Relaxed structures: TiMoS4

In TiMoS4, one Ti atom in 4 was replaced by V, Sb or Hf. All runs used one cell of 24 atoms, in which the atoms and the lattice relaxed.

V substituting for Ti in TiMoS4 (P-6m2), 1 in 4, spin-polarized, relaxed in rev-vdW-DF2 (VASP):
{"group": "P-6m2", "cell": {"a": 6.443, "c": 12.088}, "sites": [["Mo", "1e", "2/3", "1/3", 0], ["Mo", "3j", 0.1667, 0.3333, 0], ["S", "2g", 0, 0, 0.1281], ["S", "2i", "2/3", "1/3", 0.3724], ["S", "6n", 0.0001, 0.5, 0.1281], ["S", "6n", 0.1628, 0.3256, 0.3752], ["Ti", "3k", 0.5009, 0.0017, 0.5], ["V", "1b", 0, 0, 0.5]]}

Sb substituting for Ti in TiMoS4 (P-6m2), 1 in 4, relaxed in rev-vdW-DF2 (VASP):
{"group": "P-6m2", "cell": {"a": 6.553, "c": 12.161}, "sites": [["Mo", "1e", "2/3", "1/3", 0], ["Mo", "3j", 0.1667, 0.3335, 0], ["S", "2g", 0, 0, 0.126], ["S", "2i", "2/3", "1/3", 0.3754], ["S", "6n", 0.1785, 0.3569, 0.3692], ["S", "6n", 0.5002, 0.0003, 0.1259], ["Sb", "1b", 0, 0, 0.5], ["Ti", "3k", 0.5002, 0.0004, 0.5]]}

Hf substituting for Ti in TiMoS4 (P-6m2), 1 in 4, relaxed in rev-vdW-DF2 (VASP):
{"group": "P-6m2", "cell": {"a": 6.53, "c": 12.155}, "sites": [["Hf", "1b", 0, 0, 0.5], ["Mo", "1e", "2/3", "1/3", 0], ["Mo", "3j", 0.1667, 0.3334, 0], ["S", "2g", 0, 0, 0.1263], ["S", "2i", "2/3", "1/3", 0.3755], ["S", "6n", 0.172, 0.344, 0.3715], ["S", "6n", 0.5001, 0.0002, 0.1263], ["Ti", "3k", 0.0017, 0.5008, 0.5]]}
